Relaxed structures: Fe2PI

In Fe2PI, every Fe atom was replaced by Co, Ni or Zn. Each began in the structure of Fe2PI, and the atoms and the lattice relaxed within its symmetry.

Co2PI (R-3m), held on the lattice of Fe2PI, relaxed in PBEsol (VASP):
{"group": "R-3m", "cell": {"a": 3.517, "c": 17.235}, "sites": [["Co", "6c", 0, 0, 0.216], ["I", "3a", 0, 0, 0], ["P", "3b", 0, 0, 0.5]]}
